Relaxed structures: BaSrSe2O6

One point defect at a time was put into BaSrSe2O6: O interstitial; Se interstitial; H interstitial. The perfect cell has 30 atoms. Its lattice was held, and the atoms relaxed.

BaSrSe2O6 (R-3), relaxed in r2SCAN+rVV10:
{"group": "R-3", "cell": {"a": 5.857, "c": 17.743}, "sites": [["Ba", "3a", 0, 0, 0], ["O", "18f", 0.0344, 0.7549, 0.2479], ["Se", "6c", 0, 0, 0.2078], ["Sr", "3b", 0, 0, 0.5]]}

A neutral O interstitial in BaSrSe2O6 (R-3), 30-atom cell, relaxed in HSE06:
31
Lattice="2.9301 -1.6917 -6.0963 -5.8603 3.3834 -6.0963 0 10.1503 0" pbc="T T T"
O -3.656 7.003 -10.472
O -1.516 8.593 -10.542
Se -3.009 8.396 -9.764
Sr -0.108 0.08 -9.229
Sr -2.89 5.001 -9.053
O 0.227 3.8 -8.76
Se -3.084 11.862 -8.299
Se -0.018 6.826 -8.202
O -4.936 5.4 -7.717
O 0.287 8.41 -7.689
O -2.068 10.633 -7.721
O -1.557 6.537 -7.584
O -4.576 11.522 -7.574
O 1.394 1.224 -7.539
O -2.517 3.07 -7.485
O 1.104 6.013 -7.235
Ba 0.096 3.147 -6.144
Ba 2.497 8.27 -6.108
Ba -2.898 8.668 -6.144
O -1.439 5.131 -4.887
O -3.855 6.433 -4.81
O -1.057 1.087 -4.558
O -3.769 3.792 -4.466
O -0.592 8.617 -4.481
O 1.44 0.18 -4.42
Se -2.944 5.191 -4.259
O 1.905 6.282 -4.253
Se -0.098 10.077 -3.776
Sr -0.211 6.657 -2.868
Se -0.065 3.242 -2.21
O 0.486 4.668 -1.476

A neutral O interstitial in BaSrSe2O6 (R-3), 30-atom cell, relaxed in PBEsol:
31
Lattice="2.9235 -1.6879 -5.9454 -5.847 3.3758 -5.9454 0 10.1274 0" pbc="T T T"
O -1.49 8.532 -10.283
O -3.683 6.969 -10.19
Se -2.999 8.371 -9.473
Sr -2.853 4.982 -8.82
O 0.151 3.916 -8.509
Se -3.08 11.839 -8.112
Se -0.011 6.814 -8.011
O -4.951 5.308 -7.556
O 0.322 8.423 -7.512
O -2.045 10.591 -7.537
O 1.367 1.275 -7.412
O -1.574 6.559 -7.37
O -4.592 11.497 -7.37
O -2.502 3.067 -7.256
O 1.123 6.01 -7.013
Ba 0.086 3.104 -5.975
Ba 2.501 8.242 -5.96
Ba -2.864 8.665 -5.982
O -3.87 6.438 -4.797
O -1.428 5.071 -4.74
O -1.04 1.091 -4.452
O -0.601 8.568 -4.361
O 1.476 0.153 -4.306
O -3.837 3.796 -4.336
Se -2.973 5.2 -4.165
O 1.914 6.3 -4.123
Se -0.081 10.04 -3.641
Sr -3.033 1.77 -3.102
Sr -0.218 6.627 -2.781
Se -0.041 3.219 -2.226
O 0.56 4.642 -1.467

A neutral O interstitial in BaSrSe2O6 (R-3), 30-atom cell, relaxed in r2SCAN:
31
Lattice="2.9315 -1.6925 -6.0376 -5.863 3.385 -6.0376 0 10.155 0" pbc="T T T"
O -1.513 8.586 -10.454
O -3.658 6.99 -10.351
Se -3.005 8.397 -9.649
Sr -2.845 4.993 -8.949
O 0.143 3.848 -8.658
Se -3.103 11.9 -8.191
Se -0.021 6.85 -8.126
O -2.027 10.679 -7.678
O -4.925 5.358 -7.624
O 0.257 8.454 -7.622
O 1.392 1.195 -7.504
O -1.555 6.541 -7.474
O -4.576 11.479 -7.444
O -2.556 3.088 -7.318
O 1.127 6.052 -7.159
Ba 0.113 3.085 -6.065
Ba -2.84 8.726 -6.083
Ba 2.481 8.304 -6.039
O -1.438 5.075 -4.798
O -3.833 6.477 -4.83
O -1.121 0.997 -4.582
O -0.481 8.568 -4.466
O 1.436 0.273 -4.414
O -3.854 3.833 -4.433
Se -2.973 5.211 -4.231
O 1.903 6.286 -4.2
Se -0.086 10.068 -3.758
Sr -3.046 1.793 -3.169
Sr -0.218 6.637 -2.821
Se -0.041 3.204 -2.211
O 0.49 4.643 -1.462

A neutral O interstitial in BaSrSe2O6 (R-3), 30-atom cell, relaxed in r2SCAN+rVV10:
31
Lattice="2.9284 -1.6907 -5.9142 -5.8569 3.3815 -5.9142 0 10.1444 0" pbc="T T T"
O -1.517 8.551 -10.256
O -3.658 6.969 -10.121
Se -2.998 8.38 -9.432
Sr -2.812 4.978 -8.744
O 0.101 3.893 -8.454
Se -0.023 6.874 -7.981
Se -3.117 11.913 -8.002
O -2.008 10.697 -7.559
O 0.22 8.486 -7.486
O 1.384 1.171 -7.4
O -4.922 5.315 -7.448
O -1.541 6.542 -7.302
O -4.562 11.445 -7.237
O -2.564 3.083 -7.089
O 1.148 6.106 -7.02
Ba -2.772 8.748 -5.955
Ba 0.128 3.005 -5.916
Ba 2.443 8.325 -5.902
O -3.79 6.507 -4.782
O -1.444 5.002 -4.673
O -1.168 0.907 -4.535
O -0.379 8.524 -4.389
O 1.415 0.355 -4.347
O -3.929 3.884 -4.329
Se -2.986 5.224 -4.149
O 1.904 6.273 -4.104
Se -0.078 10.045 -3.682
Sr -3.06 1.813 -3.189
Sr -0.214 6.613 -2.732
Se -0.023 3.164 -2.193
O 0.489 4.603 -1.436

A neutral Se interstitial in BaSrSe2O6 (R-3), 30-atom cell, relaxed in HSE06:
31
Lattice="2.9301 -1.6917 -6.0963 -5.8603 3.3834 -6.0963 0 10.1503 0" pbc="T T T"
O -3.802 7.085 -10.368
O -1.535 8.409 -10.3
Se -3.116 8.415 -9.599
Sr -2.883 5.102 -9.134
Se -2.65 1.79 -8.671
Se 0.04 6.799 -8.375
O -1.905 10.621 -7.979
O -4.231 11.947 -7.97
O -1.963 3.119 -7.901
O -4.928 5.494 -7.712
O -1.514 6.61 -7.738
O 0.554 8.267 -7.715
O 1.354 1.284 -7.57
O 0.93 5.639 -7.537
Ba 2.717 -1.47 -6.137
Ba 0.047 3.41 -6.086
Se -4.348 11.024 -6.086
Ba -2.624 8.291 -6.035
O -0.837 1.18 -4.636
O -3.269 3.801 -4.584
O -1.259 5.541 -4.602
O -3.77 6.402 -4.462
O -0.459 8.704 -4.459
O 1.608 0.212 -4.436
O 1.999 6.35 -4.195
Se 0.054 0.021 -3.798
Se -2.732 5.209 -3.841
Sr -2.875 1.702 -3.306
Sr 0.04 6.811 -2.769
Se -0.104 3.305 -2.235
O 0.436 4.712 -1.493

A neutral Se interstitial in BaSrSe2O6 (R-3), 30-atom cell, relaxed in PBEsol:
31
Lattice="2.9235 -1.6879 -5.9454 -5.847 3.3758 -5.9454 0 10.1274 0" pbc="T T T"
O -1.488 8.343 -10.028
O -3.824 9.744 -10.049
Se -3.105 8.407 -9.311
Sr -2.878 5.092 -8.913
Se -2.647 1.777 -8.506
Se 0.033 6.784 -8.207
O -1.926 10.57 -7.765
O -4.264 11.967 -7.788
O -1.94 3.116 -7.724
O -4.935 5.435 -7.54
O -1.537 6.623 -7.533
O 0.601 8.256 -7.534
O 1.329 1.367 -7.416
O 0.911 5.586 -7.36
Ba 2.755 -1.503 -5.992
Ba 0.04 3.405 -5.934
Ba -2.659 8.305 -5.88
Se -4.336 10.998 -5.935
O -0.816 1.219 -4.508
O -3.351 3.784 -4.479
O -1.233 5.445 -4.454
O 1.63 0.178 -4.339
O -3.743 6.43 -4.338
O -0.511 8.676 -4.334
O 2.033 3.695 -4.152
Se 0.06 0.02 -3.663
Se -2.748 5.177 -3.696
Sr -2.869 1.699 -3.224
Sr 0.041 6.794 -2.698
Se -0.08 3.318 -2.231
O 0.531 4.707 -1.449

A neutral Se interstitial in BaSrSe2O6 (R-3), 30-atom cell, relaxed in r2SCAN+rVV10:
31
Lattice="2.9284 -1.6907 -5.9142 -5.8569 3.3815 -5.9142 0 10.1444 0" pbc="T T T"
O -1.525 8.335 -9.966
O -3.833 9.741 -9.984
Se -3.126 8.405 -9.264
Sr -2.881 5.1 -8.865
Se -2.637 1.795 -8.46
Se 0.047 6.803 -8.117
O -4.237 12.007 -7.757
O -1.925 3.115 -7.686
O -1.928 10.605 -7.739
O -4.938 5.469 -7.465
O -1.506 6.546 -7.483
O 0.444 8.324 -7.466
O 1.31 1.22 -7.309
O 0.996 5.731 -7.21
Ba 2.632 8.621 -5.971
Ba 0.045 3.409 -5.905
Se -4.345 11.017 -5.904
Ba -2.537 8.34 -5.84
O -0.9 1.088 -4.597
O -3.194 3.816 -4.519
O -1.215 5.599 -4.498
O 1.6 0.267 -4.325
O -3.753 6.419 -4.348
O -0.353 8.638 -4.34
O 2.017 3.706 -4.126
Se 0.047 0.013 -3.691
Se -2.692 5.228 -3.738
Sr -2.888 1.71 -3.251
Sr 0.055 6.798 -2.642
Se -0.142 3.281 -2.156
O 0.364 4.691 -1.374

A neutral H interstitial in BaSrSe2O6 (R-3), 30-atom cell, spin-polarized, relaxed in HSE06:
31
Lattice="2.9301 -1.6917 -6.0963 -5.8603 3.3834 -6.0963 0 10.1503 0" pbc="T T T"
O -3.327 6.881 -10.586
Se -2.935 8.418 -10.015
Sr -2.866 4.982 -8.999
Se -0.014 6.824 -8.497
Se -3.022 11.667 -8.495
O 0.894 5.552 -7.852
O 0.687 8.207 -7.816
O -2.069 10.469 -7.794
O -1.515 6.739 -7.735
O -4.526 11.623 -7.723
O -4.937 5.524 -7.647
O -2.086 3.56 -7.181
H -2.621 3.586 -6.375
Ba 2.803 8.414 -6.164
Ba 0.281 3.47 -6.116
Ba -3.016 8.405 -6.111
O 1.858 6.031 -4.787
O -0.836 1.247 -4.58
O -3.617 3.657 -4.641
O -0.592 8.735 -4.592
O -4.352 10.408 -4.618
O 1.595 0.107 -4.5
O -3.816 6.317 -4.497
O -1.419 5.154 -4.45
Se 0.028 -0.014 -3.863
Se -2.98 5.015 -3.832
Sr -2.905 1.696 -3.172
Sr -0.004 6.733 -3.169
Se 0.035 3.354 -2.324
O -1.522 3.179 -1.69
O 0.58 4.796 -1.615

A neutral H interstitial in BaSrSe2O6 (R-3), 30-atom cell, spin-polarized, relaxed in PBEsol:
31
Lattice="2.9235 -1.6879 -5.9454 -5.847 3.3758 -5.9454 0 10.1274 0" pbc="T T T"
O -3.35 6.842 -10.299
Se -2.924 8.396 -9.73
Sr -2.864 4.956 -8.767
Se -0.015 6.794 -8.34
Se -3.013 11.68 -8.326
O 0.884 5.491 -7.679
O -1.533 6.729 -7.557
O 0.711 8.183 -7.636
O -2.074 10.434 -7.62
O -4.953 5.471 -7.477
O -4.536 11.647 -7.534
O -2.095 3.516 -6.972
H -2.643 3.529 -6.149
Ba -2.993 8.404 -5.973
Ba 2.808 8.381 -6.003
Ba 0.288 3.476 -5.949
O 1.858 6.024 -4.696
O -0.819 1.297 -4.453
O -3.619 3.64 -4.532
O -0.641 8.724 -4.477
O -4.311 10.351 -4.503
O 1.61 0.08 -4.376
O -3.798 6.334 -4.393
O -1.382 5.135 -4.345
Se 0.02 -0.004 -3.722
Se -2.959 5.017 -3.706
Sr -2.902 1.696 -3.083
Sr 0.021 6.736 -3.094
Se 0.03 3.354 -2.313
O -1.546 3.22 -1.652
O 0.63 4.796 -1.589

A neutral H interstitial in BaSrSe2O6 (R-3), 30-atom cell, spin-polarized, relaxed in r2SCAN:
31
Lattice="2.9315 -1.6925 -6.0376 -5.863 3.385 -6.0376 0 10.155 0" pbc="T T T"
O -3.246 6.851 -10.497
Se -2.941 8.42 -9.93
Sr -2.857 4.965 -8.897
Se -0.033 6.836 -8.425
Se -3.036 11.674 -8.434
O 0.888 5.549 -7.803
O 0.682 8.216 -7.727
O -2.079 10.472 -7.716
O -1.53 6.739 -7.634
O -4.546 11.645 -7.645
O -4.894 5.557 -7.525
O -2.071 3.526 -7.096
H -2.609 3.532 -6.288
Ba 2.812 8.41 -6.096
Ba 0.33 3.483 -6.046
Ba -3.055 8.419 -6.046
O 1.803 5.964 -4.795
O -0.849 1.276 -4.557
O -3.637 3.647 -4.592
O -0.599 8.756 -4.566
O -4.37 10.48 -4.604
O 1.597 0.136 -4.471
O -1.41 5.131 -4.42
O -3.811 6.319 -4.448
Se 0.021 0.011 -3.829
Se -2.974 5.008 -3.78
Sr -0.005 6.749 -3.165
Sr -2.909 1.705 -3.128
Se 0.051 3.359 -2.291
O -1.509 3.151 -1.652
O 0.549 4.833 -1.585

A neutral H interstitial in BaSrSe2O6 (R-3), 30-atom cell, spin-polarized, relaxed in r2SCAN+rVV10:
31
Lattice="2.9284 -1.6907 -5.9142 -5.8569 3.3815 -5.9142 0 10.1444 0" pbc="T T T"
O -3.205 6.838 -10.293
Se -2.937 8.414 -9.725
Sr -2.854 4.951 -8.708
Se -0.045 6.828 -8.26
Se -3.029 11.668 -8.281
O 0.882 5.536 -7.66
O 0.675 8.2 -7.553
O -1.531 6.72 -7.452
O -2.076 10.475 -7.54
O -4.542 11.645 -7.495
O -4.873 5.573 -7.351
O -2.069 3.478 -6.944
H -2.602 3.473 -6.13
Ba 2.823 8.396 -5.973
Ba 0.347 3.474 -5.921
Ba -3.071 8.418 -5.924
O 1.788 5.934 -4.725
O -0.85 1.295 -4.472
O -3.638 3.643 -4.489
O -0.617 8.767 -4.486
O -4.373 10.499 -4.525
O 1.587 0.145 -4.392
O -3.804 6.31 -4.356
O -1.406 5.116 -4.34
Se 0.013 0.026 -3.746
Se -2.963 5.003 -3.684
Sr -0.005 6.755 -3.124
Sr -2.909 1.703 -3.048
Se 0.058 3.362 -2.254
O -1.497 3.141 -1.61
O 0.534 4.846 -1.556
